Relaxed structures: TiTaAlC

In TiTaAlC, every Ti atom was replaced by Zr or Hf. Each began in the structure of TiTaAlC, and the atoms and the lattice relaxed within its symmetry.

ZrTaAlC (P-3m1), held on the lattice of TiTaAlC, relaxed in PBEsol (VASP):
{"group": "P-3m1", "cell": {"a": 3.056, "c": 13.759}, "sites": [["Al", "2d", "1/3", "2/3", 0.2578], ["C", "1a", 0, 0, 0], ["C", "1b", 0, 0, 0.5], ["Ta", "2d", "1/3", "2/3", 0.5876], ["Zr", "2d", "1/3", "2/3", 0.9057]]}
